Relaxed structures: MoVS3Se

The amount of I in a sheet of MoVS3Se was varied, by putting it in place of one S atom (site 2 of 3) in cells of 36, 24 and 12 atoms. In each cell the atoms and the in-plane lattice relaxed.

A sheet of MoVS3Se, relaxed in r2SCAN:
6
Lattice="3.2209 0 0 0 5.5992 0 0 0 16.2205" pbc="T T F"
Se 1.61 3.695 6.527
S 0 0.831 6.681
Mo 1.61 1.782 8.185
V 0 4.607 8.182
S 1.61 3.707 9.604
S 0 0.837 9.696

A sheet of MoVS3Se, relaxed in HSE06:
6
Lattice="3.1908 0 0 0 5.5339 0 0 0 16.2205" pbc="T T F"
Se 1.595 3.656 6.53
S 0 0.819 6.69
Mo 1.595 1.771 8.182
V 0 4.537 8.184
S 1.595 3.671 9.602
S 0 0.827 9.685

I substituting for S (site 2 of 3) in a sheet of MoVS3Se, 5.56% I, relaxed in r2SCAN:
36
Lattice="9.7121 5.6312 0 -9.7121 5.6312 0 0 0 16.2205" pbc="T T F"
I 0 0.861 6.157
Se -1.657 3.789 6.54
Se 1.657 3.789 6.54
Se -1.654 9.276 6.544
Se 1.654 9.276 6.544
Se -4.868 3.723 6.567
Se 4.868 3.723 6.567
S -6.402 6.469 6.694
S -3.237 6.469 6.735
S 0 6.459 6.733
S 3.237 6.469 6.735
S 6.402 6.469 6.694
Mo -1.684 1.829 8.127
Mo 1.684 1.829 8.127
V 0 10.18 8.144
V -6.487 4.641 8.207
V -3.257 4.646 8.224
V 0 4.618 8.207
V 3.257 4.646 8.224
V 6.487 4.641 8.207
Mo -4.842 7.434 8.223
Mo -1.619 7.406 8.233
Mo 1.619 7.406 8.233
Mo 4.842 7.434 8.223
S 0 0.827 9.498
S -4.877 3.741 9.634
S -1.629 3.703 9.604
S 1.629 3.703 9.604
S 4.877 3.741 9.634
S -1.6 9.358 9.615
S 1.6 9.358 9.615
S 0 6.446 9.734
S -6.496 6.493 9.697
S -3.241 6.47 9.742
S 3.241 6.47 9.742
S 6.496 6.493 9.697

I substituting for S (site 2 of 3) in a sheet of MoVS3Se, 5.56% I, relaxed in PBEsol:
36
Lattice="9.56 5.5378 0 -9.56 5.5378 0 0 0 16.2205" pbc="T T F"
I 0 0.841 6.192
Se -1.629 3.729 6.533
Se 1.629 3.729 6.533
Se -1.632 9.124 6.533
Se 1.632 9.124 6.533
Se -4.788 3.662 6.556
Se 4.788 3.662 6.556
S -6.305 6.357 6.68
S -3.187 6.359 6.718
S 0 6.351 6.713
S 3.187 6.359 6.718
S 6.305 6.357 6.68
Mo -1.655 1.797 8.135
Mo 1.655 1.797 8.135
V 0 10.024 8.139
V -6.38 4.567 8.203
V -3.207 4.573 8.223
V 0 4.551 8.206
V 3.207 4.573 8.223
V 6.38 4.567 8.203
Mo -4.767 7.309 8.221
Mo -1.592 7.278 8.228
Mo 1.592 7.278 8.228
Mo 4.767 7.309 8.221
S 0 0.811 9.533
S -1.602 3.646 9.615
S 1.602 3.646 9.615
S -4.798 3.679 9.644
S 4.798 3.679 9.644
S -1.574 9.208 9.618
S 1.574 9.208 9.618
S 0 6.337 9.742
S -6.395 6.376 9.706
S -3.19 6.358 9.749
S 3.19 6.358 9.749
S 6.395 6.376 9.706

I substituting for S (site 2 of 3) in a sheet of MoVS3Se, 5.56% I, relaxed in HSE06:
36
Lattice="9.6094 5.5678 0 -9.6094 5.5678 0 0 0 16.2205" pbc="T T F"
I 0 0.844 6.182
Se -1.632 3.744 6.545
Se 1.632 3.744 6.545
Se -1.64 9.175 6.549
Se 1.64 9.175 6.549
Se -4.82 3.684 6.571
Se 4.82 3.684 6.571
S -6.331 6.404 6.695
S -3.201 6.383 6.737
S 0 6.398 6.738
S 3.201 6.383 6.737
S 6.331 6.404 6.695
Mo -1.667 1.8 8.127
Mo 1.667 1.8 8.127
V 0 10.079 8.145
V 0 4.546 8.209
V -6.418 4.577 8.203
V -3.22 4.598 8.223
V 3.22 4.598 8.223
V 6.418 4.577 8.203
Mo -1.594 7.327 8.23
Mo 1.594 7.327 8.23
Mo -4.796 7.354 8.22
Mo 4.796 7.354 8.22
S 0 0.802 9.52
S -4.832 3.705 9.628
S -1.604 3.661 9.6
S 1.604 3.661 9.6
S 4.832 3.705 9.628
S -1.589 9.263 9.612
S 1.589 9.263 9.612
S -6.425 6.432 9.688
S -3.207 6.376 9.736
S 0 6.396 9.727
S 3.207 6.376 9.736
S 6.425 6.432 9.688

I substituting for S (site 2 of 3) in a sheet of MoVS3Se, 8.33% I, relaxed in r2SCAN:
24
Lattice="6.4891 5.6455 0 -6.4891 5.6455 0 0 0 16.2205" pbc="T T F"
I 0 0.871 6.193
Se -1.651 3.793 6.563
Se 1.651 3.793 6.563
Se -1.644 9.311 6.561
Se 1.644 9.311 6.561
S -3.192 6.483 6.717
S 3.192 6.483 6.717
S 0 6.475 6.75
Mo -1.686 1.837 8.16
Mo 1.686 1.837 8.16
V 0 4.638 8.232
V -3.269 4.661 8.221
V 3.269 4.661 8.221
Mo -1.617 7.43 8.239
Mo 1.617 7.43 8.239
V 0 10.212 8.168
S 0 0.834 9.528
S -1.644 3.727 9.62
S 1.644 3.727 9.62
S -1.602 9.38 9.633
S 1.602 9.38 9.633
S -3.267 6.499 9.725
S 0 6.472 9.749
S 3.267 6.499 9.725

I substituting for S (site 2 of 3) in a sheet of MoVS3Se, 8.33% I, relaxed in PBEsol:
24
Lattice="6.3868 5.554 0 -6.3868 5.554 0 0 0 16.2205" pbc="T T F"
I 0 0.85 6.229
Se -1.623 9.162 6.549
Se 1.623 9.162 6.549
Se -1.621 3.734 6.552
Se 1.621 3.734 6.552
S -3.145 6.374 6.702
S 0 6.368 6.731
S 3.145 6.374 6.702
Mo -1.657 1.808 8.166
Mo 1.657 1.808 8.166
V -3.214 4.587 8.217
V 0 4.571 8.228
V 3.214 4.587 8.217
Mo -1.591 7.306 8.234
Mo 1.591 7.306 8.234
V 0 10.055 8.163
S 0 0.817 9.558
S -1.615 3.671 9.63
S 1.615 3.671 9.63
S -1.577 9.231 9.636
S 1.577 9.231 9.636
S -3.216 6.386 9.731
S 3.216 6.386 9.731
S 0 6.364 9.754

I substituting for S (site 2 of 3) in a sheet of MoVS3Se, 8.33% I, relaxed in HSE06:
24
Lattice="6.4164 5.5742 0 -6.4164 5.5742 0 0 0 16.2205" pbc="T T F"
I 0 0.86 6.204
Se -1.631 3.738 6.577
Se 1.631 3.738 6.577
Se -1.624 9.205 6.555
Se 1.624 9.205 6.555
S -3.148 6.399 6.717
S 3.148 6.399 6.717
S 0 6.39 6.761
Mo -1.664 1.792 8.155
Mo 1.664 1.792 8.155
V -3.26 4.593 8.215
V 0 4.553 8.246
V 3.26 4.593 8.215
Mo -1.595 7.355 8.237
Mo 1.595 7.355 8.237
V 0 10.113 8.157
S 0 0.805 9.561
S -1.635 3.676 9.609
S 1.635 3.676 9.609
S -1.573 9.278 9.635
S 1.573 9.278 9.635
S -3.225 6.42 9.713
S 0 6.397 9.741
S 3.225 6.42 9.713

I substituting for S (site 2 of 3) in a sheet of MoVS3Se, 16.7% I, relaxed in r2SCAN:
12
Lattice="3.2656 5.6894 0 -6.5312 0 0 0 0 16.2205" pbc="T T F"
I 0 0.877 6.25
Se -1.625 3.763 6.599
Se 1.625 3.763 6.599
S -3.266 0.837 6.75
Mo -4.86 1.829 8.212
Mo -1.671 1.829 8.212
V -3.266 4.637 8.223
V 0 4.691 8.25
S 0 0.832 9.61
S -3.266 0.864 9.741
S -1.646 3.749 9.652
S 1.646 3.749 9.652

I substituting for S (site 2 of 3) in a sheet of MoVS3Se, 16.7% I, relaxed in PBEsol:
12
Lattice="3.2163 5.5983 0 -6.4326 0 0 0 0 16.2205" pbc="T T F"
I 0 0.856 6.282
Se -1.598 3.701 6.583
Se 1.598 3.701 6.583
S -3.216 0.82 6.736
Mo -4.788 1.8 8.215
Mo -1.645 1.8 8.215
V -3.216 4.569 8.217
V 0 4.614 8.241
S 0 0.817 9.633
S -3.216 0.843 9.743
S -1.621 3.696 9.652
S 1.621 3.696 9.652

I substituting for S (site 2 of 3) in a sheet of MoVS3Se, 16.7% I, relaxed in HSE06:
12
Lattice="3.2284 5.6229 0 -6.4569 0 0 0 0 16.2205" pbc="T T F"
I 0 0.87 6.266
Se -1.607 3.721 6.605
Se 1.607 3.721 6.605
S -3.228 0.822 6.751
Mo -4.809 1.803 8.21
Mo -1.648 1.803 8.21
V -3.228 4.587 8.224
V 0 4.635 8.244
S 0 0.82 9.62
S -1.628 3.71 9.641
S 1.628 3.71 9.641
S -3.228 0.849 9.731
